Relaxed structures: CuGaS2

In CuGaS2, one Cu atom in 8 was replaced by Be, B or Rh. All runs used one cell of 32 atoms, in which the atoms and the lattice relaxed.

CuGaS2 (I-42d), relaxed in r2SCAN+rVV10:
{"group": "I-42d", "cell": {"a": 5.299, "c": 10.473}, "sites": [["Cu", "4a", 0, 0, 0], ["Ga", "4b", 0, 0, 0.5], ["S", "8d", 0.2494, 0.75, 0.125]]}

Be substituting for Cu in CuGaS2 (I-42d), 1 in 8, relaxed in r2SCAN:
{"group": "I-4", "cell": {"a": 7.534, "c": 20.911}, "sites": [["Be", "2d", 0, 0.5, 0.75], ["Cu", "2a", 0, 0, 0], ["Cu", "2b", 0, 0, 0.5], ["Cu", "2c", 0, 0.5, 0.25], ["Cu", "8g", 0.2463, 0.2521, 0.874], ["Ga", "4e", 0, 0, 0.2515], ["Ga", "4f", 0, 0.5, 0.0041], ["Ga", "8g", 0.2412, 0.7502, 0.875], ["S", "8g", 0.0006, 0.2724, 0.6902], ["S", "8g", 0.0008, 0.25, 0.1868], ["S", "8g", 0.0016, 0.7553, 0.4346], ["S", "8g", 0.0029, 0.252, 0.9399]]}

Be substituting for Cu in CuGaS2 (I-42d), 1 in 8, relaxed in PBEsol:
{"group": "I-4", "cell": {"a": 7.477, "c": 20.882}, "sites": [["Be", "2d", 0, 0.5, 0.75], ["Cu", "2a", 0, 0, 0], ["Cu", "2b", 0, 0, 0.5], ["Cu", "2c", 0, 0.5, 0.25], ["Cu", "8g", 0.2462, 0.2527, 0.8738], ["Ga", "4e", 0, 0, 0.2508], ["Ga", "4f", 0, 0.5, 0.0041], ["Ga", "8g", 0.2417, 0.7505, 0.8751], ["S", "8g", 0.001, 0.2422, 0.4346], ["S", "8g", 0.0012, 0.7279, 0.6902], ["S", "8g", 0.0019, 0.7473, 0.1868], ["S", "8g", 0.0053, 0.2499, 0.9397]]}

Be substituting for Cu in CuGaS2 (I-42d), 1 in 8, relaxed in r2SCAN+rVV10:
{"group": "I-4", "cell": {"a": 7.508, "c": 20.798}, "sites": [["Be", "2d", 0, 0.5, 0.75], ["Cu", "2a", 0, 0, 0], ["Cu", "2b", 0, 0, 0.5], ["Cu", "2c", 0, 0.5, 0.25], ["Cu", "8g", 0.2463, 0.2518, 0.8739], ["Ga", "4e", 0, 0, 0.252], ["Ga", "4f", 0, 0.5, 0.0043], ["Ga", "8g", 0.2409, 0.7501, 0.8749], ["S", "8g", 0.0001, 0.2728, 0.6902], ["S", "8g", 0.0005, 0.2498, 0.1869], ["S", "8g", 0.0015, 0.7558, 0.4345], ["S", "8g", 0.0033, 0.2519, 0.94]]}

B substituting for Cu in CuGaS2 (I-42d), 1 in 8, relaxed in r2SCAN:
{"group": "I-4", "cell": {"a": 7.592, "c": 20.428}, "sites": [["B", "2d", 0, 0.5, 0.75], ["Cu", "2a", 0, 0, 0], ["Cu", "2b", 0, 0, 0.5], ["Cu", "2c", 0, 0.5, 0.25], ["Cu", "8g", 0.2428, 0.2538, 0.8718], ["Ga", "4e", 0, 0, 0.2561], ["Ga", "4f", 0, 0.5, 0.0076], ["Ga", "8g", 0.236, 0.7498, 0.8733], ["S", "8g", 0.0007, 0.7092, 0.695], ["S", "8g", 0.0012, 0.2474, 0.188], ["S", "8g", 0.0028, 0.7601, 0.4312], ["S", "8g", 0.0035, 0.254, 0.9407]]}

B substituting for Cu in CuGaS2 (I-42d), 1 in 8, relaxed in PBEsol:
{"group": "I-4", "cell": {"a": 7.527, "c": 20.438}, "sites": [["B", "2d", 0, 0.5, 0.75], ["Cu", "2a", 0, 0, 0], ["Cu", "2b", 0, 0, 0.5], ["Cu", "2c", 0, 0.5, 0.25], ["Cu", "8g", 0.2419, 0.2543, 0.8719], ["Ga", "4e", 0, 0, 0.2548], ["Ga", "4f", 0, 0.5, 0.0082], ["Ga", "8g", 0.2365, 0.7496, 0.8734], ["S", "8g", 0.0002, 0.236, 0.4308], ["S", "8g", 0.0014, 0.7495, 0.1879], ["S", "8g", 0.0033, 0.7096, 0.6949], ["S", "8g", 0.0056, 0.2522, 0.9406]]}

B substituting for Cu in CuGaS2 (I-42d), 1 in 8, relaxed in r2SCAN+rVV10:
{"group": "I-4", "cell": {"a": 7.569, "c": 20.301}, "sites": [["B", "2d", 0, 0.5, 0.75], ["Cu", "2a", 0, 0, 0], ["Cu", "2b", 0, 0, 0.5], ["Cu", "2c", 0, 0.5, 0.25], ["Cu", "8g", 0.2426, 0.254, 0.8717], ["Ga", "4e", 0, 0, 0.2566], ["Ga", "4f", 0, 0.5, 0.0079], ["Ga", "8g", 0.2359, 0.7496, 0.8732], ["S", "8g", 0.0009, 0.2471, 0.1882], ["S", "8g", 0.0011, 0.7095, 0.6949], ["S", "8g", 0.0024, 0.7606, 0.4309], ["S", "8g", 0.0038, 0.254, 0.9408]]}

Rh substituting for Cu in CuGaS2 (I-42d), 1 in 8, spin-polarized, relaxed in r2SCAN:
{"group": "I-4", "cell": {"a": 7.566, "c": 20.946}, "sites": [["Cu", "2a", 0, 0, 0], ["Cu", "2b", 0, 0, 0.5], ["Cu", "2c", 0, 0.5, 0.25], ["Cu", "8g", 0.2499, 0.75, 0.1248], ["Ga", "4e", 0, 0, 0.2497], ["Ga", "4f", 0, 0.5, 0.5009], ["Ga", "8g", 0.2477, 0.7494, 0.3751], ["Rh", "2d", 0, 0.5, 0.75], ["S", "8g", 0.0004, 0.2501, 0.1875], ["S", "8g", 0.0009, 0.7557, 0.6863], ["S", "8g", 0.0011, 0.2511, 0.4382], ["S", "8g", 0.0013, 0.7503, 0.9371]]}

Rh substituting for Cu in CuGaS2 (I-42d), 1 in 8, spin-polarized, relaxed in PBEsol (doubtful):
{"group": "I-4", "cell": {"a": 7.499, "c": 20.911}, "sites": [["Cu", "2a", 0, 0, 0], ["Cu", "2b", 0, 0, 0.5], ["Cu", "2c", 0, 0.5, 0.25], ["Cu", "8g", 0.2495, 0.25, 0.8751], ["Ga", "4e", 0, 0, 0.2498], ["Ga", "4f", 0, 0.5, 0.5007], ["Ga", "8g", 0.2477, 0.7508, 0.3748], ["Rh", "2d", 0, 0.5, 0.75], ["S", "8g", 0.0009, 0.2474, 0.9371], ["S", "8g", 0.0015, 0.7474, 0.1875], ["S", "8g", 0.0039, 0.2483, 0.438], ["S", "8g", 0.0047, 0.7505, 0.6872]]}

Rh substituting for Cu in CuGaS2 (I-42d), 1 in 8, spin-polarized, relaxed in r2SCAN+rVV10:
{"group": "I-4", "cell": {"a": 7.536, "c": 20.873}, "sites": [["Cu", "2a", 0, 0, 0], ["Cu", "2b", 0, 0, 0.5], ["Cu", "2c", 0, 0.5, 0.25], ["Cu", "8g", 0.2496, 0.75, 0.1248], ["Ga", "4e", 0, 0, 0.2497], ["Ga", "4f", 0, 0.5, 0.501], ["Ga", "8g", 0.2476, 0.7494, 0.3751], ["Rh", "2d", 0, 0.5, 0.75], ["S", "8g", 0.0001, 0.2505, 0.1875], ["S", "8g", 0.001, 0.7507, 0.9371], ["S", "8g", 0.0013, 0.7555, 0.6862], ["S", "8g", 0.0014, 0.2508, 0.4382]]}
